Relaxed structures: RuPdGa2

In RuPdGa2, a fraction x of the Ga atoms was replaced by Al. Every composition used one cell of 12 atoms with 6 of these sites, and the atoms and the lattice relaxed.

RuPdGa2 (Cmmm), relaxed in r2SCAN (VASP):
{"group": "Cmmm", "cell": {"a": 4.325, "b": 4.326, "c": 5.97}, "sites": [["Ga", "4l", 0, 0.5, 0.2353], ["Pd", "2d", 0, 0, 0.5], ["Ru", "2a", 0, 0, 0]]}

RuPdGa2 (Cmmm), relaxed in PBEsol (GPAW):
{"group": "Cmmm", "cell": {"a": 4.312, "b": 4.313, "c": 5.947}, "sites": [["Ga", "4l", 0, 0.5, 0.2367], ["Pd", "2d", 0, 0, 0.5], ["Ru", "2a", 0, 0, 0]]}

Ru3Pd3Al2Ga4 (C2/m), relaxed in PBEsol (GPAW):
{"group": "C2/m", "cell": {"a": 12.916, "b": 4.304, "c": 5.927, "beta": 90.04}, "sites": [["Al", "4i", 0.1668, 0, 0.235], ["Ga", "4i", 0.0013, 0.5, 0.2374], ["Ga", "4i", 0.168, 0, 0.764], ["Pd", "2c", 0, 0, 0.5], ["Pd", "4i", 0.1674, 0.5, 0.499], ["Ru", "2a", 0, 0, 0], ["Ru", "4i", 0.1661, 0.5, 0.9972]]}

Ru3Pd3Al4Ga2 (C2/m), relaxed in PBEsol (GPAW):
{"group": "C2/m", "cell": {"a": 12.897, "b": 4.297, "c": 5.918, "beta": 90.03}, "sites": [["Al", "4i", 0.001, 0, 0.7658], ["Al", "4i", 0.1655, 0.5, 0.7645], ["Ga", "4i", 0.1665, 0.5, 0.2362], ["Pd", "2d", 0, 0.5, 0.5], ["Pd", "4i", 0.1659, 0, 0.5006], ["Ru", "2b", 0, 0.5, 0], ["Ru", "4i", 0.167, 0, 0.0014]]}

Ru3Pd3Al5Ga (Cmm2), relaxed in PBEsol (GPAW):
{"group": "Cmm2", "cell": {"a": 4.293, "b": 12.887, "c": 5.915}, "sites": [["Al", "2a", 0, 0, 0.2359], ["Al", "4e", 0, 0.3322, 0.7659], ["Al", "4e", 0, 0.3332, 0.2346], ["Ga", "2a", 0, 0, 0.7639], ["Pd", "2b", 0, 0.5, 0.4994], ["Pd", "4e", 0, 0.1673, 0.5], ["Ru", "2b", 0, 0.5, 0.9991], ["Ru", "4e", 0, 0.1663, 0.0004]]}

RuPdAl2 (Cmmm), relaxed in r2SCAN (VASP):
{"group": "Cmmm", "cell": {"a": 4.292, "b": 4.295, "c": 5.927}, "sites": [["Al", "4l", 0, 0.5, 0.2331], ["Pd", "2d", 0, 0, 0.5], ["Ru", "2a", 0, 0, 0]]}

RuPdAl2 (Cmmm), relaxed in PBEsol (GPAW):
{"group": "Cmmm", "cell": {"a": 4.29, "b": 4.293, "c": 5.912}, "sites": [["Al", "4l", 0, 0.5, 0.2344], ["Pd", "2d", 0, 0, 0.5], ["Ru", "2a", 0, 0, 0]]}
